Relaxed structures: Sc3Sb2S

Films of Sc3Sb2S with (11-20) faces were cut to different thicknesses. Each has the bulk's composition, and bare surfaces. Indices refer to the conventional cell of the ordered crystal (P-3m1). On the cubic axes of the simpler crystal in which S and Sb aren't told apart, (11-20) is of the type {110}. The in-plane lattice was held at the bulk's, and all atoms relaxed.

The (11-20) surface of Sc3Sb2S (P-3m1), 3.9 Å film, relaxed in r2SCAN:
12
Lattice="9.9088 0 0 0 6.8967 0 0 0 14.9578" pbc="T T F"
Sb 8.182 1.116 6.075
Sb 1.726 5.781 6.075
S 4.954 3.448 6.654
Sc 3.366 1.27 6.901
Sc 0 3.448 6.932
Sc 6.543 5.627 6.901
Sc 0 0 8.026
Sc 6.543 2.179 8.057
Sc 3.366 4.718 8.057
S 4.954 0 8.304
Sb 1.726 2.333 8.883
Sb 8.182 4.564 8.883

The (11-20) surface of Sc3Sb2S (P-3m1), 3.9 Å film, relaxed in PBEsol:
12
Lattice="9.8353 0 0 0 6.782 0 0 0 14.9578" pbc="T T F"
Sb 8.125 1.083 6.08
Sb 1.711 5.699 6.08
S 4.918 3.391 6.661
Sc 3.344 1.268 6.895
Sc 0 3.391 6.917
Sc 6.492 5.514 6.895
Sc 0 0 8.041
Sc 6.492 2.123 8.062
Sc 3.344 4.659 8.062
S 4.918 0 8.296
Sb 1.711 2.308 8.878
Sb 8.125 4.474 8.878

The (11-20) surface of Sc3Sb2S (P-3m1), 5.9 Å film, relaxed in r2SCAN:
18
Lattice="9.9088 0 0 0 6.8967 0 0 0 16.9156" pbc="T T F"
Sb 8.125 1.085 6.187
Sb 1.784 5.812 6.187
Sc 0 3.448 6.507
Sc 3.574 1.168 6.731
S 4.954 3.448 6.659
Sc 6.334 5.729 6.731
Sc 0 0 8.458
S 4.954 0 8.458
Sb 1.686 2.333 8.458
Sc 6.484 2.259 8.458
Sc 3.425 4.638 8.458
Sb 8.222 4.564 8.458
Sc 3.574 1.168 10.185
Sc 6.334 5.729 10.185
S 4.954 3.448 10.257
Sc 0 3.448 10.409
Sb 8.125 1.085 10.729
Sb 1.784 5.812 10.729

The (11-20) surface of Sc3Sb2S (P-3m1), 5.9 Å film, relaxed in PBEsol:
18
Lattice="9.8353 0 0 0 6.782 0 0 0 16.9156" pbc="T T F"
Sb 8.079 1.041 6.2
Sb 1.756 5.741 6.2
Sc 0 3.391 6.503
Sc 3.561 1.176 6.749
S 4.918 3.391 6.654
Sc 6.274 5.606 6.749
Sc 0 0 8.458
S 4.918 0 8.458
Sc 6.399 2.203 8.458
Sb 1.674 2.32 8.458
Sb 8.161 4.461 8.458
Sc 3.436 4.579 8.458
Sc 3.561 1.176 10.166
Sc 6.274 5.606 10.166
S 4.918 3.391 10.261
Sc 0 3.391 10.412
Sb 8.079 1.041 10.716
Sb 1.756 5.741 10.716
